Relaxed structures: In4AlP5

In In4AlP5, a fraction x of the P atoms was replaced by N. Every composition used one cell of 10 atoms with 5 of these sites, and the atoms and the lattice relaxed.

In4AlP5 (Imm2), relaxed in MS-PBEl (VASP):
{"group": "Imm2", "cell": {"a": 4.132, "b": 20.677, "c": 5.847}, "sites": [["Al", "2a", 0, 0, 0.0028], ["In", "4d", 0, 0.1974, 0.9986], ["In", "4d", 0, 0.4037, 0.0009], ["P", "2b", 0, 0.5, 0.2817], ["P", "4d", 0, 0.0936, 0.2409], ["P", "4d", 0, 0.3003, 0.2424]]}

In4AlP3N2 (Cm), relaxed in PBEsol (our DFT code):
{"group": "Cm", "cell": {"a": 19.784, "b": 3.842, "c": 5.4, "beta": 104.95}, "sites": [["Al", "2a", 0.4823, 0.5, 0.0141], ["In", "2a", 0.1123, 0.5, 0.64], ["In", "2a", 0.1971, 0, 0.1542], ["In", "2a", 0.3031, 0.5, 0.8362], ["In", "2a", 0.4062, 0, 0.3597], ["N", "2a", 0.2058, 0.5, 0.9547], ["N", "2a", 0.4022, 0.5, 0.1389], ["P", "2a", 0.0917, 0, 0.3327], ["P", "2a", 0.3006, 0, 0.5382], ["P", "2a", 0.4988, 0, 0.7814]]}

In4AlP3N2 (Cm), relaxed in MS-PBEl (VASP):
{"group": "Cm", "cell": {"a": 19.936, "b": 3.878, "c": 5.458, "beta": 104.9}, "sites": [["Al", "2a", 0.4829, 0.5, 0.0155], ["In", "2a", 0.112, 0.5, 0.6389], ["In", "2a", 0.1965, 0, 0.1527], ["In", "2a", 0.3036, 0.5, 0.8352], ["In", "2a", 0.4062, 0, 0.3616], ["N", "2a", 0.2057, 0.5, 0.9532], ["N", "2a", 0.403, 0.5, 0.139], ["P", "2a", 0.0916, 0, 0.3336], ["P", "2a", 0.3, 0, 0.5369], ["P", "2a", 0.4985, 0, 0.7834]]}

In4AlP2N3 (Imm2), relaxed in PBEsol (our DFT code):
{"group": "Imm2", "cell": {"a": 3.646, "b": 18.712, "c": 5.225}, "sites": [["Al", "2a", 0, 0, 0.9606], ["In", "4d", 0, 0.2118, 0.9678], ["In", "4d", 0, 0.4029, 0.0548], ["N", "2b", 0, 0.5, 0.2984], ["N", "4d", 0, 0.2985, 0.2399], ["P", "4d", 0, 0.0991, 0.233]]}

In4AlP2N3 (Imm2), relaxed in MS-PBEl (VASP):
{"group": "Imm2", "cell": {"a": 3.682, "b": 18.887, "c": 5.266}, "sites": [["Al", "2a", 0, 0, 0.0373], ["In", "4d", 0, 0.2116, 0.0322], ["In", "4d", 0, 0.4032, 0.9463], ["N", "2b", 0, 0.5, 0.6998], ["N", "4d", 0, 0.2986, 0.7609], ["P", "4d", 0, 0.0989, 0.767]]}

In4AlPN4 (Imm2), relaxed in PBEsol (our DFT code):
{"group": "Imm2", "cell": {"a": 3.587, "b": 17.523, "c": 5.121}, "sites": [["Al", "2a", 0, 0, 0.0761], ["In", "4d", 0, 0.1956, 0.979], ["In", "4d", 0, 0.3914, 0.9816], ["N", "4d", 0, 0.0969, 0.2417], ["N", "4d", 0, 0.2938, 0.2387], ["P", "2b", 0, 0.5, 0.2922]]}

In4AlPN4 (Imm2), relaxed in MS-PBEl (VASP):
{"group": "Imm2", "cell": {"a": 3.629, "b": 17.653, "c": 5.163}, "sites": [["Al", "2a", 0, 0, 0.9264], ["In", "4d", 0, 0.1955, 0.0207], ["In", "4d", 0, 0.3924, 0.0184], ["N", "4d", 0, 0.0961, 0.7585], ["N", "4d", 0, 0.2941, 0.7619], ["P", "2b", 0, 0.5, 0.7047]]}

In4AlN5 (Imm2), relaxed in PBEsol (our DFT code):
{"group": "Imm2", "cell": {"a": 3.425, "b": 17.268, "c": 4.851}, "sites": [["Al", "2a", 0, 0, 0.0047], ["In", "4d", 0, 0.1962, 0.0007], ["In", "4d", 0, 0.4056, 0.0013], ["N", "2b", 0, 0.5, 0.3017], ["N", "4d", 0, 0.0893, 0.2327], ["N", "4d", 0, 0.3007, 0.2371]]}

In4AlN5 (Imm2), relaxed in MS-PBEl (VASP):
{"group": "Imm2", "cell": {"a": 3.45, "b": 17.424, "c": 4.892}, "sites": [["Al", "2a", 0, 0, 0.006], ["In", "4d", 0, 0.1957, 0], ["In", "4d", 0, 0.4061, 0.002], ["N", "2b", 0, 0.5, 0.3046], ["N", "4d", 0, 0.0887, 0.2321], ["N", "4d", 0, 0.3007, 0.2356]]}
